Computed properties of CsB3S5 (P1)

This crystal was modelled from KB3S5 (P1) by replacing K by Cs.

The geometry is from HSE06 (VASP, 520 eV cutoff). Single-point runs followed with rSCAN (GPAW). Values from r2SCAN (VASP) and the machine-learned potential PET-OMat-S follow a separate relaxation.

Computing times, on virtual CPUs of a shared Intel Xeon server
Method | k-points | One run
HSE06 (VASP) | 3×3×3 | not given
r2SCAN (VASP) | 6×5×5 | not given
rSCAN (GPAW) | 6×5×5 | 4.1 min on 4 CPUs
r2SCAN-L (VASP) | 6×5×5 | not given
r2SCAN50 (VASP) | 3×3×3 | not given
HSE06+BSE (VASP) | 5×5×4 | not given
PET-OMat-S | n/a | under 1 s on 1 CPU
One run is the wall time to compute the 9-atom cell from scratch, at fixed geometry with those k-points, plus any analysis of its bands, orbitals and charges, which differs between methods. Semilocal runs correct the energies, forces and stresses of HSE06 (VASP) for a coarse k-mesh, and a single run's time leaves them out. The time of a method with +BSE in its name includes its semilocal bands and screening, but not the run whose gap it borrows.

The formation energy's elemental references include the S8 molecule. The HSE06 k-mesh is coarse, which can put its gap about 0.05 eV off.

The crystal is triclinic (P1). Its primitive cell in extended XYZ format, in Å:
9
Lattice="5.4874 -0.0209 0.1012 -2.1226 5.6871 -0.1672 -1.0411 -1.0619 6.9808" pbc="T T T"
B -0.815 2.081 4.404
B 0.76 4.067 3.038
B 1.933 1.335 3.446
S 0.179 0.721 3.89
S -0.249 3.807 4.536
S 2.76 -0.027 2.342
S 1.822 2.852 2.251
S 2.945 1.71 5.066
Cs 0.051 0.167 0.027

At 0 K, PET-OMat-S finds no imaginary vibration in a supercell of 72 atoms.

Property | Method and value
Band gap (eV) | HSE06 gives 3.53, r2SCAN gives 2.79, rSCAN gives 2.77
Formation energy (eV/atom) | HSE06 gives −0.720, r2SCAN gives −0.780, PET-OMat-S gives −0.660
Volume per atom (Å³) | HSE06 gives 24.15, r2SCAN gives 23.78, PET-OMat-S gives 24.73
Bulk modulus (GPa) | PET-OMat-S gives 19
Harmonic-mean electron mass (m_e) | HSE06 gives 1.105, r2SCAN gives 1.094
Harmonic-mean hole mass (m_e) | r2SCAN gives 2.12

r2SCAN50 typically makes a semiconductor's gap 2.2 eV too wide. The hybrid r2SCAN50 in the program VASP disagrees on the band gap, giving 6.15 eV. Excitons were added by the Bethe-Salpeter equation (HSE06+BSE, in VASP), on r2SCAN bands moved rigidly to the gap of HSE06. In tests, such excitons' binding energies lay 10 to 90% above those of published calculations. The ions are held still. In a polar crystal their screening weakens the real binding, at times severalfold if it is well under 1 eV. HSE06's gap is often 1 to 3 eV too narrow in a wide-gap crystal, and about 1 eV in a thin film, which puts the excitons too low by as much, and an index up to 15% too high. In HSE06+BSE, the lowest direct exciton's binding energy is 1.04 eV and the lowest bright exciton's energy is 2.84 eV. The binding energy counts from the smallest direct gap, and that exciton is dark or weak.